Computed properties of In2GaBAs4 (I-4)

In2GaBAs4 was built from In2GaAlAs4 (I-4; itself made from GaAs by substitution) by replacing Al by B.

PBEsol: plane-wave DFT (GPAW), gave the structure
PBE0@PBE: hybrid DFT (GPAW), at the PBEsol geometry
PET-OMAD-S: machine-learned potential, relaxed for itself

Computing times, on virtual CPUs of a shared server
Method | k-points | One run
PBEsol (GPAW) | 9×9×9 | 3.9 min on 4 CPUs
PBE0@PBE (GPAW) | 5×5×5 | 6.2 min on 4 CPUs
PET-OMAD-S | n/a | under 1 s on 1 CPU
One run is the wall time to compute the 8-atom cell from scratch, at fixed geometry with those k-points, plus any analysis of its bands, orbitals and charges, which differs between methods.

data_In2GaBAs4
_symmetry_space_group_name_H-M 'I-4'
_symmetry_Int_Tables_number 82
_cell_length_a 5.689
_cell_length_b 5.689
_cell_length_c 11.052
_cell_angle_alpha 90
_cell_angle_beta 90
_cell_angle_gamma 90
loop_
_atom_site_label
_atom_site_fract_x
_atom_site_fract_y
_atom_site_fract_z
B1 0 0 0.5
Ga1 0.5 0 0.25
As1 0.3018 0.2798 0.114
In1 0 0 0
In2 0 0.5 0.25

In has 4 As at 2.60 to 2.66 Å; Ga has 4 As at 2.46 Å; B has 4 As at 2.10 Å.

At 0 K, PET-OMAD-S finds no imaginary vibration in a supercell of 64 atoms.

Property | Method and value
Band gap (eV) | PBEsol gives 0.46, PBE0@PBE gives 1.69
Formation energy (eV/atom) | PBEsol gives −0.103, PET-OMAD-S gives −0.100
Volume per atom (Å³) | PBEsol gives 22.36, PET-OMAD-S gives 22.35
Bulk modulus (GPa) | PET-OMAD-S gives 69

In PBEsol the gap is direct; the valence edge is mainly As p; the conduction edge is mainly As s and In s. The tight-binding model GFN1-xTB has no result, as it failed a test of convergence.